Magnetic moments of Er3CoGaS7 (P63)

The starting structure is Materials Project mp-1191530.

Method
VASP relaxed the atoms and the lattice in PBE, with PBE PAW potentials (S, Co, Ga_d, Er_3), a 520 eV cutoff, Gaussian smearing of 0.05 eV and 3×3×4 k-points along the computed cell's own vectors. The spins are collinear and spin–orbit coupling is left out, so no moment has an orbital part. An atom's moment is the part within a sphere round it, so the atoms' moments needn't add up to the cell's. In a test, such moments on V to Ni lay typically 0.2 to 0.4 μB from measured ordered moments. In a test, a search of spin orders like the one below ended with antiparallel spins for three in four known antiferromagnets, and with parallel ones for seven in eight ferromagnets.

Computing times, on virtual CPUs of a shared server
Method | k-points | Work | Runs | Total CPU time
PBE (VASP) | 3×3×4 | 1 cell of 24 atoms, relaxed | 3 | 1.7 h
A total includes any relaxation, mostly from another method's geometry, and further runs for band edges, spin states, other properties or references, whose cells and meshes can differ.

The 4f electrons of Er are frozen in the core, as in Er³⁺, so no computed moment includes theirs. By Hund's rules the free ion has 9 μB, from spin and orbit together, and a crystal's field can lower that. The PBE formation energy is against the pure elements, each relaxed by the same method. It includes the fitted corrections of Wang et al. (2021) that the Materials Project uses: −0.503 eV for each S. In a test on known compounds, such values lay typically 0.05 eV per atom from measured enthalpies, and over 0.18 in one case of ten. It doesn't show whether the crystal is stable against other compounds.

Structure
The crystal is hexagonal (P63). Its 24-atom cell in extended XYZ format, in Å:
24
Lattice="9.4591 0 0 -4.7295 8.1918 0 0 0 6.1475" pbc="T T T"
S 0.22 7.501 5.791
S 1.657 4.25 5.791
S -1.877 4.632 5.791
S 4.509 0.691 2.717
S 3.073 3.941 2.717
S 6.606 3.56 2.717
S 4.73 2.731 5.958
S 0 5.461 2.884
S 4.862 6.349 4.759
S 7.797 0.806 4.759
S 1.53 1.037 4.759
S -0.133 1.843 1.685
S -3.067 7.385 1.685
S 3.2 7.155 1.685
Co 0 0 0.123
Co 0 0 3.197
Ga 4.73 2.731 3.7
Ga 0 5.461 0.626
Er 2.221 6.41 4.149
Er -0.289 3.063 4.149
Er -1.933 6.91 4.149
Er 2.508 1.782 1.075
Er 5.018 5.129 1.075
Er 6.662 1.281 1.075

Spin moments in μB, without the 4f electrons of Er, in the same order of atoms:
PBE: 0.00 0.00 0.00 0.00 0.00 0.00 0.00 0.00 0.01 0.01 0.01 0.01 0.01 0.01 0.84 0.84 0.00 0.00 0.02 0.02 0.02 0.02 0.02 0.02

Results
Property | Method and value
Net spin moment of the 24-atom cell, without the 4f electrons of Er | PBE gives 2.00 μB
Formation energy | PBE gives −1.740 eV/atom
Volume | PBE gives 19.85 Å³ per atom

In PBE the state given has parallel spins, and no gap or one of under 0.1 eV. Its spins started with sizes of 4 μB on Co. The crystal was first relaxed from a start with parallel spins, and one other pattern of signs was then tried at that geometry. The first state is the one given. The other had antiparallel spins that cancel, and lay 101 meV per atom of Co above it. An order that wasn't tried may lie lower. The relaxation kept the symmetry of the atoms and their starting spins. Any distortions of under 0.02 Å were then averaged out.

Experiment
The measured lattice constant a is 9.4706 Å (Rudyk, 2014), while PBE gives 9.459 Å. The measured lattice constant c is 6.0648 Å (Rudyk, 2014), while PBE gives 6.148 Å.